Relaxed structures: Zr4AlN2

In Zr4AlN2, one N atom in 8 was replaced by O or Cl. All runs used one cell of 28 atoms, in which the atoms and the lattice relaxed.

Zr4AlN2 (started in Cmcm), relaxed in HSE06:
{"group": "P2_1/m", "cell": {"a": 3.348, "b": 11.663, "c": 5.855, "beta": 106.61}, "sites": [["Al", "2e", 0.1093, 0.25, 0.2184], ["N", "4f", 0.3668, 0.0609, 0.7337], ["Zr", "2a", 0, 0, 0], ["Zr", "2e", 0.4171, 0.25, 0.834], ["Zr", "4f", 0.2618, 0.6038, 0.5237]]}

O substituting for N in Zr4AlN2 (Cmcm), 1 in 8, relaxed in r2SCAN:
28
Lattice="-1.6898 5.6255 0 6.7601 0.0002 -0.0004 -3.3794 0.0001 -11.6549" pbc="T T T"
O -3.378 4.163 -10.927
N 0 4.158 -10.949
Zr -1.67 2.666 -10.448
Zr 1.671 2.674 -10.44
Al 3.385 1.232 -8.753
Al -0.004 1.228 -8.748
Zr -3.381 4.698 -8.713
Zr 0.001 4.705 -8.744
Zr -1.686 2.686 -7.045
Zr 1.687 2.686 -7.047
N 0.002 4.126 -6.537
N 3.379 4.128 -6.54
Zr 3.377 0.001 -5.828
Zr -1.687 5.624 -5.828
N -1.689 1.496 -5.119
N 1.689 1.496 -5.116
Zr 0.001 2.933 -4.607
Zr 3.379 2.938 -4.618
Zr 1.69 0.922 -2.905
Zr 5.071 0.921 -2.92
Al -1.686 4.391 -2.911
Al 1.687 4.391 -2.91
Zr -0.002 2.923 -1.208
Zr 3.382 2.944 -1.213
N 1.694 1.467 -0.703
N 5.067 1.474 -0.714
Zr 3.425 0.033 -0.013
Zr 6.716 0.032 -0.012

O substituting for N in Zr4AlN2 (Cmcm), 1 in 8, relaxed in PBEsol (doubtful: it relaxed to a cell whose proportions differ from the given one's by over 8%):
28
Lattice="-1.6761 5.5736 0.0009 6.704 -0.0002 -0.0004 -3.3512 -0.0015 -11.5888" pbc="T T T"
O -3.35 4.124 -10.864
N 0 4.118 -10.886
Zr -1.659 2.654 -10.397
Zr 1.659 2.661 -10.39
Al -0.004 1.226 -8.699
Al 3.356 1.23 -8.702
Zr -3.354 4.649 -8.663
Zr 0 4.656 -8.694
Zr -1.672 2.67 -6.998
Zr 1.672 2.67 -6.999
N 0.001 4.09 -6.499
N 3.351 4.091 -6.502
Zr 3.35 -0.001 -5.795
Zr -1.673 5.571 -5.795
N -1.675 1.478 -5.089
N 1.676 1.478 -5.086
Zr 0.001 2.895 -4.588
Zr 3.351 2.899 -4.598
Zr 1.676 0.916 -2.888
Zr 5.03 0.916 -2.903
Al -1.673 4.34 -2.895
Al 1.674 4.341 -2.894
Zr -0.001 2.888 -1.193
Zr 3.354 2.904 -1.199
N 1.679 1.454 -0.7
N 5.025 1.46 -0.71
Zr 3.395 0.028 -0.013
Zr 6.662 0.027 -0.013

O substituting for N in Zr4AlN2 (Cmcm), 1 in 8, relaxed in HSE06:
28
Lattice="-1.6819 5.6013 -0.0011 6.7287 0.0003 -0.0003 -3.3638 0.0023 -11.6177" pbc="T T T"
O -3.363 4.143 -10.893
N 0 4.139 -10.915
Zr -1.662 2.657 -10.418
Zr 1.664 2.665 -10.41
Al -0.004 1.227 -8.721
Al 3.369 1.23 -8.726
Zr -3.365 4.674 -8.684
Zr 0.001 4.682 -8.717
Zr -1.678 2.676 -7.019
Zr 1.679 2.677 -7.019
N 0.002 4.108 -6.519
N 3.363 4.109 -6.522
Zr 3.361 0.002 -5.808
Zr -1.679 5.6 -5.81
N -1.681 1.492 -5.102
N 1.682 1.492 -5.099
Zr 0 2.92 -4.599
Zr 3.364 2.926 -4.609
Zr 1.683 0.923 -2.897
Zr 5.047 0.922 -2.912
Al -1.678 4.37 -2.903
Al 1.679 4.37 -2.902
Zr -0.002 2.91 -1.201
Zr 3.366 2.931 -1.206
N 1.686 1.464 -0.701
N 5.044 1.472 -0.713
Zr 3.411 0.035 -0.013
Zr 6.684 0.036 -0.012

Cl substituting for N in Zr4AlN2 (Cmcm), 1 in 8, relaxed in r2SCAN:
28
Lattice="-1.7075 5.6634 -0.0262 6.8315 0.0005 -0.0046 -3.4078 0.0567 -11.792" pbc="T T T"
N -0.008 4.219 -11.097
Cl -3.396 4.325 -11.051
Zr -1.584 2.605 -10.579
Zr 1.598 2.655 -10.562
Al 3.397 1.302 -8.858
Al 0.024 1.244 -8.792
Zr 0.009 4.755 -8.839
Zr -3.426 4.8 -8.615
Zr -1.695 2.703 -7.114
Zr 1.701 2.726 -7.11
N 0.001 4.172 -6.622
N 3.422 4.158 -6.556
Zr -1.685 5.681 -5.894
Zr 1.691 5.682 -5.894
N -1.704 1.537 -5.18
N 1.709 1.533 -5.176
Zr 0.003 2.977 -4.674
Zr 3.418 2.97 -4.683
Zr 1.719 0.933 -2.978
Zr 5.121 0.953 -3.02
Al -1.714 4.457 -2.994
Al 1.724 4.455 -3.002
Zr 0.011 2.908 -1.365
Zr 3.42 2.994 -1.289
N 1.725 1.512 -0.754
N 5.12 1.564 -0.797
Zr 3.58 0.104 -0.128
Zr 6.671 0.107 -0.109

Cl substituting for N in Zr4AlN2 (Cmcm), 1 in 8, relaxed in PBEsol (doubtful: it relaxed to a cell whose proportions differ from the given one's by over 8%):
28
Lattice="-1.6954 5.603 -0.0279 6.7826 0.0003 -0.0037 -3.3849 0.0596 -11.7189" pbc="T T T"
N -0.007 4.188 -11.033
Cl -3.373 4.287 -10.978
Zr -1.581 2.603 -10.527
Zr 1.592 2.653 -10.515
Al 3.37 1.307 -8.809
Zr 0.009 4.703 -8.785
Al 0.025 1.251 -8.747
Zr -3.404 4.751 -8.567
Zr -1.687 2.692 -7.063
Zr 1.69 2.711 -7.056
N 0 4.131 -6.581
N 3.397 4.117 -6.513
Zr -1.675 5.619 -5.859
Zr 1.68 5.622 -5.858
N -1.692 1.515 -5.15
N 1.695 1.512 -5.142
Zr 0.001 2.932 -4.654
Zr 3.394 2.922 -4.659
Zr 1.705 0.923 -2.956
Zr 5.086 0.943 -2.995
Al -1.702 4.396 -2.974
Al 1.71 4.394 -2.984
Zr 0.012 2.873 -1.339
Zr 3.393 2.95 -1.274
N 1.713 1.491 -0.756
N 5.081 1.54 -0.793
Zr 3.548 0.095 -0.12
Zr 6.63 0.1 -0.102

Cl substituting for N in Zr4AlN2 (Cmcm), 1 in 8, relaxed in HSE06:
28
Lattice="-1.6977 5.6406 -0.0304 6.794 0.0009 -0.0038 -3.3904 0.0646 -11.7592" pbc="T T T"
N -0.009 4.206 -11.068
Cl -3.38 4.319 -11.02
Zr -1.579 2.604 -10.555
Zr 1.591 2.651 -10.538
Al 0.022 1.248 -8.775
Al 3.379 1.302 -8.837
Zr 0.007 4.736 -8.814
Zr -3.405 4.778 -8.593
Zr -1.686 2.695 -7.089
Zr 1.692 2.715 -7.086
N 0.002 4.155 -6.608
N 3.402 4.14 -6.542
Zr -1.677 5.66 -5.88
Zr 1.683 5.661 -5.881
N -1.695 1.534 -5.165
N 1.698 1.531 -5.161
Zr 0.001 2.968 -4.668
Zr 3.399 2.961 -4.676
Zr 1.709 0.936 -2.971
Zr 5.092 0.957 -3.013
Al -1.705 4.441 -2.99
Al 1.714 4.438 -2.997
Zr 0.009 2.903 -1.357
Zr 3.403 2.985 -1.285
N 1.715 1.513 -0.757
N 5.091 1.563 -0.799
Zr 3.56 0.109 -0.123
Zr 6.633 0.113 -0.103
